Relaxed structures: GaInAsSb

Shear strain was applied to GaInAsSb between [100] and [010]. The strain is the decrease of the right angle between them, in hundredths of a radian. Indices refer to the conventional cell of the ordered crystal (Pmm2). On the tetragonal axes of the simpler crystal in which In and Ga aren't told apart, [010] is of the type <100> and [100] is of the type <100>. Only the atoms relaxed in the strained cells.

GaInAsSb (Pmm2), +2.25% shear strain between [100] and [010], relaxed in PBE (GPAW):
{"group": "P2", "cell": {"a": 4.36, "b": 6.214, "c": 4.391, "beta": 91.29}, "sites": [["As", "1b", 0, 0.7343, 0.5], ["Ga", "1d", 0.5, 0.5149, 0.5], ["In", "1a", 0, 0.9821, 0], ["Sb", "1c", 0.5, 0.2686, 0]]}

GaInAsSb (Pmm2), +4.5% shear strain between [100] and [010], relaxed in PBE (GPAW):
{"group": "P2", "cell": {"a": 4.361, "b": 6.214, "c": 4.392, "beta": 92.58}, "sites": [["As", "1b", 0, 0.7343, 0.5], ["Ga", "1d", 0.5, 0.515, 0.5], ["In", "1a", 0, 0.9822, 0], ["Sb", "1c", 0.5, 0.2686, 0]]}

GaInAsSb (Pmm2), +6.75% shear strain between [100] and [010], relaxed in PBE (GPAW):
{"group": "P2", "cell": {"a": 4.362, "b": 6.214, "c": 4.393, "beta": 93.87}, "sites": [["As", "1b", 0, 0.7343, 0.5], ["Ga", "1d", 0.5, 0.515, 0.5], ["In", "1a", 0, 0.9822, 0], ["Sb", "1c", 0.5, 0.2685, 0]]}
